Fe2Ge4SeTe5 (C2/m)

Fe2Ge4SeTe5 was built from Sn2Ge4SeTe5 (C2/m; itself made from GeTe by substitution) by replacing Sn by Fe.

How was it computed?
GPAW relaxed the cell in PBEsol, with GPAW's PBE PAW data sets, plane waves to 550 eV, Gaussian smearing of 0.1 eV. That geometry also served for the hybrid HSE06 (VASP). A copy was also relaxed with the machine-learned potential SevenNet-0.

Computing times, on virtual CPUs of a shared Intel Xeon server
Method | k-points | One run
PBEsol (GPAW) | 8×8×3 | 5.4 min on 8 CPUs
HSE06 (VASP) | 4×4×2 | not given
SevenNet-0 | n/a | under 1 s on 1 CPU
PBEsol+DMFT (w2dynamics) | 8×8×8 | not given
One run is the wall time to compute the 12-atom cell from scratch, at fixed geometry with those k-points, plus any analysis of its bands, orbitals and charges, which differs between methods. DMFT's k-points and times are for primitive cells, which can have fewer atoms, and one run covers its bands and all the iterations of its loop.

The density of states is a broadened average over interpolated bands, and can be 20% or more from the value at the Fermi level itself. The spins were started parallel, and another order may lie lower.

What does the calculation predict?
Property | Method and value
Formation energy (eV/atom) | PBEsol gives 0.034, SevenNet-0 gives 0.008
Spin moment per atom (μB) | PBEsol gives 0.54, HSE06 gives 0.64
Volume per atom (Å³) | PBEsol gives 22.68, SevenNet-0 gives 22.89
Bulk modulus (GPa) | SevenNet-0 gives 54
Density of states within 0.4 eV of E_F (states/eV per atom) | PBEsol gives 0.58

It has no band gap in PBEsol, and the states at the Fermi level are mainly Fe d. Dynamical mean-field theory (PBEsol+DMFT in w2dynamics; U = 6.6 eV and J = 0.82 eV on Fe d; a static U of 3 eV on Se p and 2 eV on Te p) describes the paramagnet at 600 K. Such results depend on U and J, and some true Mott insulators stay metals. The paramagnet is a bad metal, in which d electrons of Fe scatter too strongly to form quasiparticles, so it has no mass enhancement. It has unscreened d moments of up to 2.7 μB.

What is known of its stability?
At 0 K, SevenNet-0 finds a vibration that is very soft or unstable. In PBEsol it is unstable against its elements.

Where are the atoms?
The crystal is monoclinic (C2/m). Its primitive cell in POSCAR format:
Fe2Ge4SeTe5
1.0
6.4944 -2.0706 -0.007
6.4944 2.0706 -0.007
-4.7333 0 10.1234
Ge Se Fe Te
4 1 2 5
Direct
0.0207 0.0207 0.2635
0.6722 0.6722 0.0876
0.3278 0.3278 0.9124
0.9793 0.9793 0.7365
0 0 0.5
0.6131 0.6131 0.5528
0.3869 0.3869 0.4472
0.6906 0.6906 0.3576
0 0 0
0.6562 0.6562 0.8125
0.3094 0.3094 0.6424
0.3438 0.3438 0.1875